Relaxed structures: Ba2CuO3

In Ba2CuO3, one Cu atom in 5 was replaced by Mo, Pd or Pt. All runs used one cell of 30 atoms, in which the atoms and the lattice relaxed.

Mo substituting for Cu in Ba2CuO3 (Immm), 1 in 5, relaxed in r2SCAN:
{"group": "C2/m", "cell": {"a": 12.194, "b": 12.967, "c": 8.718, "beta": 129.3}, "sites": [["Ba", "4g", 0, 0.3605, 0], ["Ba", "8j", 0.1087, 0.1477, 0.4195], ["Ba", "8j", 0.1881, 0.3556, 0.7981], ["Cu", "4i", 0.0945, 0.5, 0.3928], ["Cu", "4i", 0.1861, 0, 0.7879], ["Mo", "2a", 0, 0, 0], ["O", "2c", 0, 0, 0.5], ["O", "4g", 0, 0.146, 0], ["O", "4i", 0.1266, 0.5, 0.9479], ["O", "4i", 0.171, 0, 0.2562], ["O", "8j", 0.0994, 0.3547, 0.3999], ["O", "8j", 0.186, 0.1539, 0.7864]]}

Mo substituting for Cu in Ba2CuO3 (Immm), 1 in 5, relaxed in PBEsol:
{"group": "C2/m", "cell": {"a": 12.062, "b": 12.847, "c": 8.623, "beta": 129.31}, "sites": [["Ba", "4g", 0, 0.3602, 0], ["Ba", "8j", 0.1089, 0.1474, 0.4199], ["Ba", "8j", 0.1884, 0.3552, 0.7974], ["Cu", "4i", 0.0928, 0.5, 0.3913], ["Cu", "4i", 0.1864, 0, 0.7909], ["Mo", "2a", 0, 0, 0], ["O", "2c", 0, 0, 0.5], ["O", "4g", 0, 0.1467, 0], ["O", "4i", 0.1236, 0.5, 0.943], ["O", "4i", 0.1719, 0, 0.2594], ["O", "8j", 0.099, 0.3536, 0.4], ["O", "8j", 0.1869, 0.1542, 0.7884]]}

Pd substituting for Cu in Ba2CuO3 (Immm), 1 in 5, relaxed in r2SCAN:
{"group": "C2/m", "cell": {"a": 12.15, "b": 13.11, "c": 8.659, "beta": 131.83}, "sites": [["Ba", "4g", 0, 0.3562, 0], ["Ba", "8j", 0.1002, 0.145, 0.3996], ["Ba", "8j", 0.2015, 0.354, 0.8001], ["Cu", "4i", 0.0933, 0.5, 0.3925], ["Cu", "4i", 0.1989, 0, 0.8004], ["O", "2c", 0, 0, 0.5], ["O", "4g", 0, 0.1578, 0], ["O", "4i", 0.1077, 0.5, 0.9068], ["O", "4i", 0.2009, 0, 0.3018], ["O", "8j", 0.0957, 0.354, 0.3952], ["O", "8j", 0.1994, 0.1454, 0.7994], ["Pd", "2a", 0, 0, 0]]}

Pd substituting for Cu in Ba2CuO3 (Immm), 1 in 5, relaxed in PBEsol:
{"group": "C2/m", "cell": {"a": 12.04, "b": 12.957, "c": 8.581, "beta": 131.77}, "sites": [["Ba", "4g", 0, 0.3561, 0], ["Ba", "8j", 0.1001, 0.1453, 0.3995], ["Ba", "8j", 0.2015, 0.3537, 0.8002], ["Cu", "4i", 0.0938, 0.5, 0.3934], ["Cu", "4i", 0.1987, 0, 0.8002], ["O", "2c", 0, 0, 0.5], ["O", "4g", 0, 0.1582, 0], ["O", "4i", 0.1071, 0.5, 0.9058], ["O", "4i", 0.2009, 0, 0.3018], ["O", "8j", 0.096, 0.353, 0.3955], ["O", "8j", 0.1994, 0.1465, 0.7995], ["Pd", "2a", 0, 0, 0]]}

Pt substituting for Cu in Ba2CuO3 (Immm), 1 in 5, relaxed in r2SCAN:
{"group": "C2/m", "cell": {"a": 12.167, "b": 13.093, "c": 8.671, "beta": 131.79}, "sites": [["Ba", "4g", 0, 0.356, 0], ["Ba", "8j", 0.1002, 0.145, 0.4001], ["Ba", "8j", 0.2013, 0.3541, 0.8002], ["Cu", "4i", 0.0913, 0.5, 0.3895], ["Cu", "4i", 0.1986, 0, 0.7997], ["O", "2c", 0, 0, 0.5], ["O", "4g", 0, 0.1577, 0], ["O", "4i", 0.1093, 0.5, 0.91], ["O", "4i", 0.1997, 0, 0.3001], ["O", "8j", 0.0949, 0.3541, 0.3941], ["O", "8j", 0.1993, 0.1456, 0.7988], ["Pt", "2a", 0, 0, 0]]}

Pt substituting for Cu in Ba2CuO3 (Immm), 1 in 5, relaxed in PBEsol:
{"group": "C2/m", "cell": {"a": 12.054, "b": 12.946, "c": 8.592, "beta": 131.73}, "sites": [["Ba", "4g", 0, 0.356, 0], ["Ba", "8j", 0.1002, 0.1453, 0.4001], ["Ba", "8j", 0.2012, 0.3539, 0.8003], ["Cu", "4i", 0.092, 0.5, 0.3908], ["Cu", "4i", 0.1983, 0, 0.7997], ["O", "2c", 0, 0, 0.5], ["O", "4g", 0, 0.1583, 0], ["O", "4i", 0.1086, 0.5, 0.9087], ["O", "4i", 0.2, 0, 0.3007], ["O", "8j", 0.0952, 0.3531, 0.3945], ["O", "8j", 0.1993, 0.1467, 0.799], ["Pt", "2a", 0, 0, 0]]}
